Computed properties of In2Ga2AsSb3 (P4mm)

The starting structure is that of InSb (Fm-3m), with 1/2 of the In replaced by Ga and 1/4 of the Sb replaced by As in one ordered arrangement.

Method
Structure relaxed by PBEsol in the program VASP. Also run on that structure: the hybrid HSE06 (VASP). Relaxed separately: the machine-learned potential PET-OMAD-S and r2SCAN (VASP).

Computing times, on virtual CPUs of a shared AMD EPYC server
Method | k-points | One run
PBEsol (VASP) | 10×10×4 | 3.4 min on 2 CPUs
r2SCAN (VASP) | 10×10×4 | 2.5 min on 8 CPUs
MS-B86bl (VASP) | 10×10×4 | 3.5 min on 6 CPUs
mBEEF (VASP) | 10×10×4 | 3 min on 6 CPUs
HSE06 (VASP) | 8×8×4 | 52 min on 16 CPUs
PET-OMAD-S | n/a | under 1 s on 1 CPU
One run is the wall time to compute the 8-atom cell from scratch, at fixed geometry with those k-points, plus any analysis of its bands, orbitals and charges, which differs between methods. HSE06 (VASP) takes its exact exchange from every second k-point along each axis.

A machine-learned potential finds that this structure, once disturbed, distorts and gains at least 75 meV per atom. Optical values are for the mean permittivity over polarisations, from direct transitions, broadened by 0.1 eV or more, and lack excitons, local fields and phonons. They have a k-mesh of their own (18×18×8), which can leave them a few per cent off. Free electrons have Gaussian fillings of 0.2 eV here, and an assumed damping of 0.1 eV. In tests on known metals, the reflectance of orange or red light was typically 5 points off, but up to 30 in coloured ones such as copper and gold. In tests on known crystals, the index and extinction at 193 nm were typically 0.1 off, and at times 0.6. HSE06 tends to make a metal's bands too wide and its moments too large, so a GGA is often nearer to measurement. The density of states is a broadened average over interpolated bands, and can be 20% or more from the value at the Fermi level itself.

Structure
data_In2Ga2AsSb3
_symmetry_space_group_name_H-M 'P4mm'
_symmetry_Int_Tables_number 99
_cell_length_a 4.13
_cell_length_b 4.13
_cell_length_c 11.498
_cell_angle_alpha 90
_cell_angle_beta 90
_cell_angle_gamma 90
loop_
_atom_site_label
_atom_site_fract_x
_atom_site_fract_y
_atom_site_fract_z
Ga1 0 0 0.0186
Ga2 0.5 0.5 0.2449
As1 0 0 0.2417
In1 0 0 0.4903
In2 0.5 0.5 0.7456
Sb1 0.5 0.5 0.4826
Sb2 0 0 0.766
Sb3 0.5 0.5 0.0103

Properties
Property | PBEsol | HSE06 | PET-OMAD-S | r2SCAN
Formation energy (eV/atom) | 0.058 | n/a | 0.056 | 0.043
Volume per atom (Å³) | 24.52 | n/a | 24.42 | 25.13
Reflectance at 589 nm (%) | 80.8 | n/a | n/a | 76.6
Refractive index at 589 nm | 2.14 | n/a | n/a | 2.77
Extinction coefficient at 193 nm | 2.18 | n/a | n/a | 2.21
Density of states at E_F (states/eV per atom) | 0.58 | 0.42 | n/a | 0.56

It has no band gap in PBEsol. It has none in HSE06 either.

Stability
At 0 K, PET-OMAD-S finds it unstable, with imaginary vibration at the zone centre (down to 72i cm⁻¹). In PBEsol it is unstable against its elements.